Relaxed structures: Zr3Ta2Ge3

In Zr3Ta2Ge3, one Zr atom in 12 was replaced by Mn, Y or Nb. All runs used one cell of 32 atoms, in which the atoms and the lattice relaxed.

Zr3Ta2Ge3 (P63/mcm), relaxed in HSE06:
{"group": "P6_3/mcm", "cell": {"a": 7.906, "c": 5.428}, "sites": [["Ge", "6g", 0, 0.3913, 0.25], ["Ta", "4d", "1/3", "2/3", 0], ["Zr", "6g", 0, 0.2564, 0.75]]}

Mn substituting for Zr in Zr3Ta2Ge3 (P63/mcm), 1 in 12, spin-polarized, relaxed in r2SCAN:
{"group": "Amm2", "cell": {"a": 10.859, "b": 13.624, "c": 7.92}, "sites": [["Ge", "2a", 0, 0, 0.6001], ["Ge", "2b", 0.5, 0, 0.6083], ["Ge", "4c", 0.2473, 0, 0.3914], ["Ge", "4d", 0, 0.1924, 0.1986], ["Ge", "4e", 0.5, 0.1962, 0.1959], ["Ge", "8f", 0.2505, 0.196, 0.804], ["Mn", "2a", 0, 0, 0.2558], ["Ta", "8f", 0.1252, 0.1674, 0.5016], ["Ta", "8f", 0.3751, 0.1666, 0.4995], ["Zr", "2b", 0.5, 0, 0.2579], ["Zr", "4c", 0.2493, 0, 0.7414], ["Zr", "4d", 0, 0.1252, 0.8721], ["Zr", "4e", 0.5, 0.1276, 0.8734], ["Zr", "8f", 0.2482, 0.1265, 0.128]]}

Mn substituting for Zr in Zr3Ta2Ge3 (P63/mcm), 1 in 12, spin-polarized, relaxed in PBEsol:
{"group": "Amm2", "cell": {"a": 10.769, "b": 13.475, "c": 7.874}, "sites": [["Ge", "2a", 0, 0, 0.5997], ["Ge", "2b", 0.5, 0, 0.607], ["Ge", "4c", 0.2461, 0, 0.3921], ["Ge", "4d", 0, 0.1917, 0.1993], ["Ge", "4e", 0.5, 0.1967, 0.196], ["Ge", "8f", 0.2503, 0.1967, 0.8031], ["Mn", "2a", 0, 0, 0.263], ["Ta", "8f", 0.1248, 0.1677, 0.5017], ["Ta", "8f", 0.3749, 0.1669, 0.4992], ["Zr", "2b", 0.5, 0, 0.2577], ["Zr", "4c", 0.2496, 0, 0.7412], ["Zr", "4d", 0, 0.1242, 0.8734], ["Zr", "4e", 0.5, 0.1264, 0.8741], ["Zr", "8f", 0.2482, 0.1251, 0.1261]]}

Mn substituting for Zr in Zr3Ta2Ge3 (P63/mcm), 1 in 12, spin-polarized, relaxed in HSE06:
{"group": "Amm2", "cell": {"a": 10.845, "b": 13.626, "c": 7.897}, "sites": [["Ge", "2a", 0, 0, 0.6007], ["Ge", "2b", 0.5, 0, 0.6083], ["Ge", "4c", 0.2482, 0, 0.3917], ["Ge", "4d", 0, 0.1939, 0.1984], ["Ge", "4e", 0.5, 0.1963, 0.1961], ["Ge", "8f", 0.2505, 0.1959, 0.8041], ["Mn", "2a", 0, 0, 0.2503], ["Ta", "8f", 0.1255, 0.1673, 0.5015], ["Ta", "8f", 0.3752, 0.1665, 0.4997], ["Zr", "2b", 0.5, 0, 0.2568], ["Zr", "4c", 0.2491, 0, 0.7425], ["Zr", "4d", 0, 0.1252, 0.8722], ["Zr", "4e", 0.5, 0.1277, 0.8735], ["Zr", "8f", 0.2483, 0.1268, 0.1284]]}

Y substituting for Zr in Zr3Ta2Ge3 (P63/mcm), 1 in 12, relaxed in r2SCAN:
{"group": "Amm2", "cell": {"a": 10.908, "b": 13.858, "c": 7.895}, "sites": [["Ge", "2a", 0, 0, 0.6095], ["Ge", "2b", 0.5, 0, 0.6082], ["Ge", "4c", 0.2472, 0, 0.3927], ["Ge", "4d", 0, 0.1954, 0.1966], ["Ge", "4e", 0.5, 0.1978, 0.1934], ["Ge", "8f", 0.2498, 0.195, 0.805], ["Ta", "8f", 0.1245, 0.1662, 0.5009], ["Ta", "8f", 0.3743, 0.1664, 0.4998], ["Y", "2b", 0.5, 0, 0.2424], ["Zr", "2a", 0, 0, 0.2542], ["Zr", "4c", 0.2512, 0, 0.7485], ["Zr", "4d", 0, 0.1295, 0.8711], ["Zr", "4e", 0.5, 0.1299, 0.8681], ["Zr", "8f", 0.2483, 0.1303, 0.1306]]}

Y substituting for Zr in Zr3Ta2Ge3 (P63/mcm), 1 in 12, relaxed in PBEsol:
{"group": "Amm2", "cell": {"a": 10.823, "b": 13.749, "c": 7.836}, "sites": [["Ge", "2a", 0, 0, 0.6084], ["Ge", "2b", 0.5, 0, 0.6072], ["Ge", "4c", 0.2472, 0, 0.3938], ["Ge", "4d", 0, 0.1959, 0.197], ["Ge", "4e", 0.5, 0.1983, 0.1941], ["Ge", "8f", 0.2499, 0.1956, 0.8045], ["Ta", "8f", 0.1245, 0.1662, 0.5009], ["Ta", "8f", 0.3744, 0.1664, 0.4997], ["Y", "2b", 0.5, 0, 0.241], ["Zr", "2a", 0, 0, 0.2526], ["Zr", "4c", 0.2511, 0, 0.75], ["Zr", "4d", 0, 0.1288, 0.8718], ["Zr", "4e", 0.5, 0.1292, 0.8688], ["Zr", "8f", 0.2483, 0.1296, 0.1297]]}

Y substituting for Zr in Zr3Ta2Ge3 (P63/mcm), 1 in 12, relaxed in HSE06:
{"group": "Amm2", "cell": {"a": 10.885, "b": 13.819, "c": 7.883}, "sites": [["Ge", "2a", 0, 0, 0.6095], ["Ge", "2b", 0.5, 0, 0.6081], ["Ge", "4c", 0.2472, 0, 0.3928], ["Ge", "4d", 0, 0.1955, 0.1966], ["Ge", "4e", 0.5, 0.1979, 0.1936], ["Ge", "8f", 0.2497, 0.1952, 0.8049], ["Ta", "8f", 0.1245, 0.1662, 0.5009], ["Ta", "8f", 0.3742, 0.1665, 0.4998], ["Y", "2b", 0.5, 0, 0.2428], ["Zr", "2a", 0, 0, 0.2543], ["Zr", "4c", 0.2511, 0, 0.7483], ["Zr", "4d", 0, 0.1292, 0.8714], ["Zr", "4e", 0.5, 0.1295, 0.8684], ["Zr", "8f", 0.2485, 0.1299, 0.1302]]}

Nb substituting for Zr in Zr3Ta2Ge3 (P63/mcm), 1 in 12, relaxed in r2SCAN:
{"group": "Amm2", "cell": {"a": 10.854, "b": 13.55, "c": 7.978}, "sites": [["Ge", "2a", 0, 0, 0.6114], ["Ge", "2b", 0.5, 0, 0.6073], ["Ge", "4c", 0.2467, 0, 0.3905], ["Ge", "4d", 0, 0.1934, 0.1981], ["Ge", "4e", 0.5, 0.1959, 0.194], ["Ge", "8f", 0.2497, 0.1966, 0.8032], ["Nb", "2a", 0, 0, 0.2757], ["Ta", "8f", 0.1245, 0.1671, 0.5008], ["Ta", "8f", 0.3747, 0.1673, 0.4988], ["Zr", "2b", 0.5, 0, 0.2594], ["Zr", "4c", 0.252, 0, 0.7379], ["Zr", "4d", 0, 0.1264, 0.8752], ["Zr", "4e", 0.5, 0.1269, 0.8719], ["Zr", "8f", 0.2477, 0.1249, 0.1249]]}

Nb substituting for Zr in Zr3Ta2Ge3 (P63/mcm), 1 in 12, relaxed in PBEsol:
{"group": "Amm2", "cell": {"a": 10.774, "b": 13.456, "c": 7.916}, "sites": [["Ge", "2a", 0, 0, 0.6104], ["Ge", "2b", 0.5, 0, 0.6064], ["Ge", "4c", 0.2468, 0, 0.3913], ["Ge", "4d", 0, 0.1939, 0.1986], ["Ge", "4e", 0.5, 0.1964, 0.1947], ["Ge", "8f", 0.2497, 0.197, 0.8026], ["Nb", "2a", 0, 0, 0.2743], ["Ta", "8f", 0.1245, 0.1671, 0.5008], ["Ta", "8f", 0.3747, 0.1672, 0.4988], ["Zr", "2b", 0.5, 0, 0.2582], ["Zr", "4c", 0.2522, 0, 0.739], ["Zr", "4d", 0, 0.1255, 0.8761], ["Zr", "4e", 0.5, 0.1261, 0.8725], ["Zr", "8f", 0.2477, 0.1243, 0.1243]]}

Nb substituting for Zr in Zr3Ta2Ge3 (P63/mcm), 1 in 12, relaxed in HSE06:
{"group": "Amm2", "cell": {"a": 10.831, "b": 13.511, "c": 7.969}, "sites": [["Ge", "2a", 0, 0, 0.6073], ["Ge", "2b", 0.5, 0, 0.6121], ["Ge", "4c", 0.2536, 0, 0.3902], ["Ge", "4d", 0, 0.1959, 0.1939], ["Ge", "4e", 0.5, 0.1935, 0.1983], ["Ge", "8f", 0.2504, 0.1966, 0.803], ["Nb", "2b", 0.5, 0, 0.2767], ["Ta", "8f", 0.1252, 0.1674, 0.4988], ["Ta", "8f", 0.3756, 0.1671, 0.501], ["Zr", "2a", 0, 0, 0.2593], ["Zr", "4c", 0.2479, 0, 0.7375], ["Zr", "4d", 0, 0.1267, 0.8722], ["Zr", "4e", 0.5, 0.1261, 0.8757], ["Zr", "8f", 0.2526, 0.1246, 0.1244]]}
